Relaxed structures: HgZn3S3Te

Films of HgZn3S3Te with (11-20) faces were cut to different thicknesses. Each has the bulk's composition, and bare surfaces. Indices refer to the conventional cell of the ordered crystal (P3m1). The in-plane lattice was held at the bulk's, and all atoms relaxed.

HgZn3S3Te (P3m1), relaxed in HSE06:
{"group": "P3m1", "cell": {"a": 4.049, "c": 13.31}, "sites": [["Hg", "1b", "1/3", "2/3", 0.5097], ["S", "1b", "1/3", "2/3", 0.7009], ["S", "1c", "2/3", "1/3", 0.436], ["S", "1c", "2/3", "1/3", 0.9293], ["Te", "1b", "1/3", "2/3", 0.18], ["Zn", "1b", "1/3", "2/3", 0.9806], ["Zn", "1c", "2/3", "1/3", 0.261], ["Zn", "1c", "2/3", "1/3", 0.7525]]}

The (11-20) surface of HgZn3S3Te (P3m1), 4.0 Å film, relaxed in HSE06:
16
Lattice="13.3101 0 0 0 7.0132 0 0 0 14.9976" pbc="T T F"
Te 10.932 1.256 6.06
S 7.719 5.864 6.264
S 4.171 0.986 6.544
S 0.979 5.94 6.59
Zn 13.269 0.896 7.102
Zn 9.815 6.178 7.098
Hg 6.538 0.834 7.229
Zn 3.144 6.1 7.242
Zn 3.144 2.594 7.756
Hg 6.538 4.341 7.769
Zn 9.815 2.672 7.899
Zn 13.269 4.402 7.896
S 0.979 2.433 8.408
S 4.171 4.493 8.454
S 7.719 2.357 8.734
Te 10.932 4.762 8.938

The (11-20) surface of HgZn3S3Te (P3m1), 4.0 Å film, relaxed in PBEsol:
16
Lattice="13.2002 0 0 0 6.9189 0 0 0 14.9976" pbc="T T F"
Te 10.85 1.232 6.065
S 7.672 5.808 6.247
S 4.129 0.946 6.535
S 0.971 5.866 6.579
Zn 13.158 0.892 7.118
Zn 9.735 6.092 7.116
Hg 6.476 0.847 7.26
Zn 3.11 5.993 7.258
Zn 3.11 2.534 7.74
Hg 6.476 4.306 7.737
Zn 9.735 2.632 7.882
Zn 13.158 4.351 7.879
S 0.971 2.406 8.419
S 4.129 4.406 8.462
S 7.672 2.349 8.751
Te 10.85 4.692 8.933

The (11-20) surface of HgZn3S3Te (P3m1), 4.0 Å film, relaxed in r2SCAN:
16
Lattice="13.2849 0 0 0 6.9751 0 0 0 14.9976" pbc="T T F"
Te 10.916 1.255 6.066
S 7.729 5.843 6.24
S 4.152 0.954 6.548
S 0.976 5.911 6.6
Zn 13.239 0.893 7.107
Zn 9.799 6.148 7.101
Hg 6.522 0.849 7.258
Zn 3.128 6.047 7.256
Zn 3.128 2.559 7.741
Hg 6.522 4.336 7.739
Zn 9.799 2.661 7.897
Zn 13.239 4.381 7.89
S 0.976 2.423 8.397
S 4.152 4.442 8.449
S 7.729 2.356 8.757
Te 10.916 4.742 8.932

The (11-20) surface of HgZn3S3Te (P3m1), 6.0 Å film, relaxed in HSE06:
24
Lattice="13.3101 0 0 0 7.0132 0 0 0 16.9951" pbc="T T F"
Te 10.925 1.408 6.118
S 7.622 5.655 6.267
S 4.012 1.273 6.522
S 0.96 5.843 6.541
Hg 6.334 0.641 6.739
Zn 9.774 6.227 6.715
Zn 13.308 0.861 6.932
Zn 3.128 6.235 7.01
S 7.61 2.142 8.498
Zn 9.979 2.206 8.498
S 0.958 2.364 8.498
Zn 3.383 2.422 8.498
Hg 6.961 4.583 8.498
Zn 0.3 4.714 8.498
S 4.159 4.737 8.498
Te 10.915 4.705 8.498
Zn 3.128 6.235 9.986
Zn 13.308 0.861 10.063
Hg 6.334 0.641 10.256
Zn 9.774 6.227 10.28
S 4.012 1.273 10.473
S 0.96 5.843 10.454
S 7.622 5.655 10.728
Te 10.925 1.408 10.877

The (11-20) surface of HgZn3S3Te (P3m1), 6.0 Å film, relaxed in PBEsol:
24
Lattice="13.2002 0 0 0 6.9189 0 0 0 16.9951" pbc="T T F"
Te 10.844 1.389 6.143
S 7.572 5.569 6.266
S 3.97 1.268 6.534
S 0.956 5.755 6.555
Hg 6.284 0.633 6.791
Zn 9.689 6.146 6.766
Zn 13.194 0.838 6.985
Zn 3.096 6.167 7.061
S 7.561 2.134 8.498
Zn 9.899 2.142 8.498
S 0.959 2.348 8.498
Zn 3.35 2.377 8.498
Hg 6.869 4.566 8.498
Te 10.833 4.614 8.498
Zn 0.292 4.659 8.498
S 4.132 4.657 8.498
Zn 3.096 6.167 9.934
Zn 13.194 0.838 10.01
Hg 6.284 0.633 10.204
Zn 9.689 6.146 10.229
S 0.956 5.755 10.44
S 3.97 1.268 10.461
S 7.572 5.569 10.729
Te 10.844 1.389 10.852

The (11-20) surface of HgZn3S3Te (P3m1), 6.0 Å film, relaxed in r2SCAN:
24
Lattice="13.2849 0 0 0 6.9751 0 0 0 16.9951" pbc="T T F"
Te 10.914 1.404 6.126
S 7.637 5.606 6.253
S 3.987 1.28 6.534
S 0.957 5.82 6.554
Hg 6.297 0.594 6.74
Zn 9.761 6.205 6.739
Zn 13.28 0.861 6.962
Zn 3.107 6.22 7.044
S 7.613 2.102 8.498
Zn 9.959 2.183 8.498
S 0.961 2.369 8.498
Zn 3.372 2.426 8.498
Hg 6.975 4.548 8.498
Zn 0.29 4.698 8.498
S 4.149 4.72 8.498
Te 10.897 4.675 8.498
Zn 13.28 0.861 10.033
Zn 3.107 6.22 9.951
Hg 6.297 0.594 10.255
Zn 9.761 6.205 10.256
S 0.957 5.82 10.441
S 3.987 1.28 10.461
S 7.637 5.606 10.742
Te 10.914 1.404 10.869

The (11-20) surface of HgZn3S3Te (P3m1), 8.0 Å film, relaxed in HSE06:
32
Lattice="13.3101 0 0 0 7.0132 0 0 0 18.9927" pbc="T T F"
Te 10.958 1.354 5.975
S 7.623 5.729 6.193
S 3.978 1.215 6.549
S 0.938 5.869 6.615
Hg 6.321 0.679 6.804
Zn 9.772 6.242 6.751
Zn 13.269 0.876 7.039
Zn 3.09 6.22 7.172
Zn 9.92 2.257 8.224
Hg 6.79 4.63 8.304
S 7.574 2.216 8.449
S 0.963 2.373 8.535
Zn 3.368 2.383 8.466
Zn 0.247 4.682 8.474
Te 10.88 4.693 8.514
S 4.134 4.688 8.559
S 4.134 1.181 10.434
Zn 0.247 1.176 10.519
Te 10.88 1.186 10.479
S 7.574 5.723 10.544
S 0.963 5.88 10.458
Zn 3.368 5.89 10.526
Hg 6.79 1.123 10.689
Zn 9.92 5.763 10.768
Zn 3.09 2.714 11.821
Zn 13.269 4.382 11.953
Zn 9.772 2.736 12.242
Hg 6.321 4.185 12.189
S 0.938 2.363 12.377
S 3.978 4.721 12.444
S 7.623 2.222 12.8
Te 10.958 4.861 13.018

The (11-20) surface of HgZn3S3Te (P3m1), 8.0 Å film, relaxed in PBEsol:
32
Lattice="13.2002 0 0 0 6.9189 0 0 0 18.9927" pbc="T T F"
Te 10.888 1.349 6
S 7.6 5.627 6.224
S 3.918 1.211 6.586
S 0.918 5.785 6.654
Hg 6.233 0.61 6.82
Zn 9.705 6.187 6.823
Zn 13.155 0.866 7.1
Zn 3.041 6.149 7.239
Zn 9.832 2.203 8.228
S 7.515 2.182 8.415
Hg 6.754 4.604 8.365
S 0.965 2.36 8.547
Zn 3.343 2.354 8.504
Zn 0.236 4.629 8.511
Te 10.791 4.614 8.542
S 4.109 4.622 8.569
S 4.109 1.163 10.424
S 0.965 5.819 10.446
Zn 0.236 1.169 10.482
Te 10.791 1.155 10.451
Zn 3.343 5.813 10.489
Hg 6.754 1.144 10.628
S 7.515 5.642 10.578
Zn 9.832 5.663 10.765
Zn 3.041 2.69 11.753
Zn 13.155 4.325 11.893
Zn 9.705 2.728 12.17
Hg 6.233 4.069 12.173
S 0.918 2.325 12.338
S 3.918 4.67 12.407
S 7.6 2.167 12.769
Te 10.888 4.809 12.992

The (11-20) surface of HgZn3S3Te (P3m1), 8.0 Å film, relaxed in r2SCAN:
32
Lattice="13.2849 0 0 0 6.9751 0 0 0 18.9927" pbc="T T F"
Te 10.955 1.363 5.981
S 7.662 5.65 6.209
S 3.932 1.232 6.572
S 0.924 5.848 6.644
Hg 6.232 0.55 6.728
Zn 9.774 6.239 6.787
Zn 13.242 0.886 7.068
Zn 3.056 6.207 7.217
Zn 9.893 2.238 8.222
S 7.561 2.17 8.369
Hg 6.844 4.623 8.393
S 0.969 2.381 8.537
Zn 3.367 2.395 8.5
Zn 0.237 4.67 8.498
Te 10.858 4.666 8.527
S 4.13 4.682 8.56
S 4.13 1.194 10.432
Zn 0.237 1.182 10.495
Te 10.858 1.179 10.466
S 0.969 5.869 10.456
Zn 3.367 5.883 10.493
Hg 6.844 1.135 10.6
S 7.561 5.658 10.624
Zn 9.893 5.726 10.771
Zn 3.056 2.719 11.776
Zn 13.242 4.374 11.924
Zn 9.774 2.752 12.205
S 0.924 2.361 12.348
Hg 6.232 4.038 12.265
S 3.932 4.719 12.421
S 7.662 2.162 12.784
Te 10.955 4.851 13.011

The (11-20) surface of HgZn3S3Te (P3m1), 10.0 Å film, relaxed in HSE06:
40
Lattice="13.3101 0 0 0 7.0132 0 0 0 20.9902" pbc="T T F"
Te 10.968 1.379 5.96
S 7.606 5.703 6.152
S 3.938 1.241 6.606
Zn 9.762 6.257 6.641
Hg 6.251 0.605 6.702
S 0.921 5.868 6.654
Zn 13.257 0.878 7.057
Zn 3.064 6.231 7.199
Zn 9.925 2.251 8.236
S 7.571 2.211 8.326
Hg 6.789 4.621 8.31
Te 10.884 4.689 8.366
Zn 0.245 4.699 8.542
S 0.947 2.382 8.569
Zn 3.346 2.389 8.562
S 4.13 4.682 8.558
Zn 0.254 1.166 10.495
S 4.091 1.19 10.495
Hg 6.704 1.225 10.495
Te 10.884 1.203 10.495
S 7.513 5.773 10.495
Zn 9.848 5.807 10.495
S 1 5.872 10.495
Zn 3.406 5.859 10.495
S 0.947 2.382 12.422
Zn 3.346 2.389 12.428
Zn 0.245 4.699 12.448
S 4.13 4.682 12.432
Te 10.884 4.689 12.624
S 7.571 2.211 12.664
Hg 6.789 4.621 12.681
Zn 9.925 2.251 12.755
Zn 3.064 6.231 13.791
Zn 13.257 0.878 13.933
Hg 6.251 0.605 14.289
S 0.921 5.868 14.337
Zn 9.762 6.257 14.35
S 3.938 1.241 14.385
S 7.606 5.703 14.838
Te 10.968 1.379 15.031

The (11-20) surface of HgZn3S3Te (P3m1), 10.0 Å film, relaxed in PBEsol:
40
Lattice="13.2002 0 0 0 6.9189 0 0 0 20.9902" pbc="T T F"
Te 10.895 1.372 6.008
S 7.572 5.615 6.173
S 3.89 1.229 6.654
S 0.909 5.782 6.699
Zn 9.686 6.192 6.714
Hg 6.189 0.569 6.769
Zn 13.142 0.862 7.135
Zn 3.024 6.156 7.28
S 7.52 2.181 8.337
Zn 9.843 2.202 8.261
Hg 6.724 4.578 8.327
Te 10.798 4.615 8.398
S 0.943 2.363 8.602
Zn 3.312 2.354 8.596
Zn 0.235 4.641 8.578
S 4.097 4.61 8.59
Zn 0.249 1.148 10.495
S 4.055 1.172 10.495
Hg 6.644 1.225 10.495
Te 10.8 1.184 10.495
S 7.46 5.699 10.495
Zn 9.765 5.724 10.495
S 0.996 5.798 10.495
Zn 3.375 5.787 10.495
S 0.943 2.363 12.388
Zn 3.312 2.354 12.394
Zn 0.235 4.641 12.412
S 4.097 4.61 12.4
Te 10.798 4.615 12.593
S 7.52 2.181 12.653
Zn 9.843 2.202 12.729
Hg 6.724 4.578 12.663
Zn 3.024 6.156 13.71
Zn 13.142 0.862 13.855
Hg 6.189 0.569 14.221
S 3.89 1.229 14.336
S 0.909 5.782 14.291
Zn 9.686 6.192 14.276
S 7.572 5.615 14.817
Te 10.895 1.372 14.982

The (11-20) surface of HgZn3S3Te (P3m1), 10.0 Å film, relaxed in r2SCAN:
40
Lattice="13.2849 0 0 0 6.9751 0 0 0 20.9902" pbc="T T F"
Te 10.964 1.383 5.978
S 7.635 5.645 6.143
S 3.908 1.244 6.637
Hg 6.187 0.51 6.677
S 0.915 5.843 6.684
Zn 9.756 6.245 6.675
Zn 13.23 0.88 7.096
Zn 3.039 6.21 7.252
Zn 9.905 2.236 8.244
S 7.569 2.166 8.294
Hg 6.802 4.582 8.327
Te 10.864 4.665 8.379
S 0.948 2.383 8.585
Zn 3.335 2.39 8.59
Zn 0.235 4.681 8.562
S 4.119 4.662 8.574
Zn 0.248 1.165 10.495
S 4.076 1.19 10.495
Te 10.865 1.202 10.495
Hg 6.704 1.278 10.495
S 0.999 5.85 10.495
Zn 3.396 5.837 10.495
S 7.512 5.752 10.495
Zn 9.831 5.779 10.495
S 0.948 2.383 12.405
Zn 3.335 2.39 12.4
Zn 0.235 4.681 12.428
S 4.119 4.662 12.416
Te 10.864 4.665 12.612
S 7.569 2.166 12.696
Zn 9.905 2.236 12.746
Hg 6.802 4.582 12.663
Zn 3.039 6.21 13.738
Zn 13.23 0.88 13.894
Hg 6.187 0.51 14.314
S 0.915 5.843 14.306
Zn 9.756 6.245 14.316
S 3.908 1.244 14.353
S 7.635 5.645 14.847
Te 10.964 1.383 15.012
